Relaxed structures: W2SSe3

A uniaxial stress strained a sheet of W2SSe3 in its plane, at right angles to a shortest lattice vector. Positive strain is tensile. The atoms and the rest of the lattice relaxed, so that the only stress is the imposed one.

A sheet of W2SSe3, relaxed in r2SCAN (VASP):
6
Lattice="5.6804 0 0 0 3.2822 0 0 0 16.4184" pbc="T T F"
Se 3.843 0 6.522
S 1.006 1.641 6.692
W 1.932 0 8.203
W 4.81 1.641 8.199
Se 3.843 0 9.863
Se 1.006 1.641 9.9

A sheet of W2SSe3, relaxed in SCAN (GPAW):
6
Lattice="5.6435 0 0 0 3.2608 0 0 0 16.4184" pbc="T T F"
Se 3.817 0 6.529
S 1 1.631 6.692
W 1.921 0 8.204
W 4.778 1.631 8.2
Se 3.818 0 9.858
Se 1 1.631 9.895

A sheet of W2SSe3, +1% uniaxial strain in its plane, at right angles to a shortest lattice vector, relaxed in r2SCAN (VASP):
6
Lattice="5.7371 0 0 0 3.2755 0 0 0 16.4184" pbc="T T F"
Se 3.88 0 6.527
S 1.015 1.638 6.695
W 1.953 0 8.203
W 4.862 1.638 8.199
Se 3.88 0 9.857
Se 1.015 1.638 9.897

A sheet of W2SSe3, +1% uniaxial strain in its plane, at right angles to a shortest lattice vector, relaxed in PBE (VASP):
6
Lattice="5.7459 0 0 0 3.2811 0 0 0 16.4184" pbc="T T F"
Se 3.885 0 6.509
S 1.017 1.641 6.683
W 1.956 0 8.202
W 4.87 1.641 8.198
Se 3.886 0 9.874
Se 1.017 1.641 9.913

A sheet of W2SSe3, +1% uniaxial strain in its plane, at right angles to a shortest lattice vector, relaxed in SCAN (GPAW):
6
Lattice="5.7001 0 0 0 3.2543 0 0 0 16.4184" pbc="T T F"
Se 3.854 0 6.535
S 1.009 1.627 6.696
W 1.941 0 8.205
W 4.83 1.627 8.2
Se 3.855 0 9.853
Se 1.009 1.627 9.891

A sheet of W2SSe3, +2% uniaxial strain in its plane, at right angles to a shortest lattice vector, relaxed in r2SCAN (VASP):
6
Lattice="5.7939 0 0 0 3.2691 0 0 0 16.4184" pbc="T T F"
Se 3.917 0 6.533
S 1.024 1.635 6.699
W 1.974 0 8.204
W 4.914 1.635 8.199
Se 3.918 0 9.852
Se 1.024 1.635 9.893

A sheet of W2SSe3, +2% uniaxial strain in its plane, at right angles to a shortest lattice vector, relaxed in PBE (VASP):
6
Lattice="5.8028 0 0 0 3.2752 0 0 0 16.4184" pbc="T T F"
Se 3.922 0 6.515
S 1.025 1.638 6.687
W 1.977 0 8.202
W 4.922 1.638 8.198
Se 3.923 0 9.868
Se 1.026 1.638 9.909

A sheet of W2SSe3, +2% uniaxial strain in its plane, at right angles to a shortest lattice vector, relaxed in SCAN (GPAW):
6
Lattice="5.7565 0 0 0 3.2481 0 0 0 16.4184" pbc="T T F"
Se 3.891 0 6.541
S 1.017 1.624 6.7
W 1.962 0 8.205
W 4.881 1.624 8.2
Se 3.892 0 9.847
Se 1.017 1.624 9.887

A sheet of W2SSe3, +3% uniaxial strain in its plane, at right angles to a shortest lattice vector, relaxed in r2SCAN (VASP):
6
Lattice="5.8507 0 0 0 3.2631 0 0 0 16.4184" pbc="T T F"
Se 3.954 0 6.538
S 1.032 1.632 6.703
W 1.994 0 8.204
W 4.966 1.632 8.199
Se 3.955 0 9.846
Se 1.033 1.632 9.889

A sheet of W2SSe3, +3% uniaxial strain in its plane, at right angles to a shortest lattice vector, relaxed in PBE (VASP):
6
Lattice="5.8596 0 0 0 3.2697 0 0 0 16.4184" pbc="T T F"
Se 3.959 0 6.521
S 1.034 1.635 6.691
W 1.997 0 8.202
W 4.974 1.635 8.198
Se 3.961 0 9.862
Se 1.035 1.635 9.905

A sheet of W2SSe3, +3% uniaxial strain in its plane, at right angles to a shortest lattice vector, relaxed in SCAN (GPAW):
6
Lattice="5.813 0 0 0 3.2423 0 0 0 16.4184" pbc="T T F"
Se 3.928 0 6.546
S 1.026 1.621 6.704
W 1.982 0 8.205
W 4.933 1.621 8.2
Se 3.93 0 9.841
Se 1.026 1.621 9.883

A sheet of W2SSe3, +3% uniaxial strain in its plane, at right angles to a shortest lattice vector, other dimensions held, relaxed in r2SCAN (VASP):
6
Lattice="5.8507 0 0 0 3.2822 0 0 0 16.4184" pbc="T T F"
Se 3.954 0 6.541
S 1.033 1.641 6.706
W 1.992 0 8.204
W 4.965 1.641 8.199
Se 3.955 0 9.843
Se 1.034 1.641 9.886

A sheet of W2SSe3, +3% uniaxial strain in its plane, at right angles to a shortest lattice vector, other dimensions held, relaxed in PBE (VASP):
6
Lattice="5.8596 0 0 0 3.2873 0 0 0 16.4184" pbc="T T F"
Se 3.96 0 6.524
S 1.035 1.644 6.694
W 1.996 0 8.202
W 4.973 1.644 8.198
Se 3.961 0 9.859
Se 1.035 1.644 9.902

A sheet of W2SSe3, +3% uniaxial strain in its plane, at right angles to a shortest lattice vector, other dimensions held, relaxed in SCAN (GPAW):
6
Lattice="5.813 0 0 0 3.2609 0 0 0 16.4184" pbc="T T F"
Se 3.928 0 6.55
S 1.026 1.631 6.707
W 1.981 0 8.205
W 4.932 1.631 8.2
Se 3.93 0 9.838
Se 1.027 1.631 9.879
